Relaxed structures: CuRhO2

In CuRhO2, every Rh atom was replaced by Al, Y or La. Each began in the structure of CuRhO2, and the atoms and the lattice relaxed within its symmetry.

CuYO2 (R-3m), relaxed in optB88-vdW (CP2K):
{"group": "R-3m", "cell": {"a": 3.54, "c": 17.238}, "sites": [["Cu", "3a", 0, 0, 0], ["O", "6c", 0, 0, 0.1071], ["Y", "3b", 0, 0, 0.5]]}

CuLaO2 (R-3m), relaxed in optB88-vdW (CP2K):
{"group": "R-3m", "cell": {"a": 3.869, "c": 17.155}, "sites": [["Cu", "3a", 0, 0, 0], ["La", "3b", 0, 0, 0.5], ["O", "6c", 0, 0, 0.1068]]}

CuAlO2 (R-3m), held on the lattice of CuRhO2, relaxed in PBEsol (VASP):
{"group": "R-3m", "cell": {"a": 3.071, "c": 16.95}, "sites": [["Al", "3b", 0, 0, 0.5], ["Cu", "3a", 0, 0, 0], ["O", "6c", 0, 0, 0.1114]]}

CuAlO2 (R-3m), held on the lattice of CuRhO2, relaxed in optB88-vdW (CP2K):
{"group": "R-3m", "cell": {"a": 3.115, "c": 17.337}, "sites": [["Al", "3b", 0, 0, 0.5], ["Cu", "3a", 0, 0, 0], ["O", "6c", 0, 0, 0.1123]]}
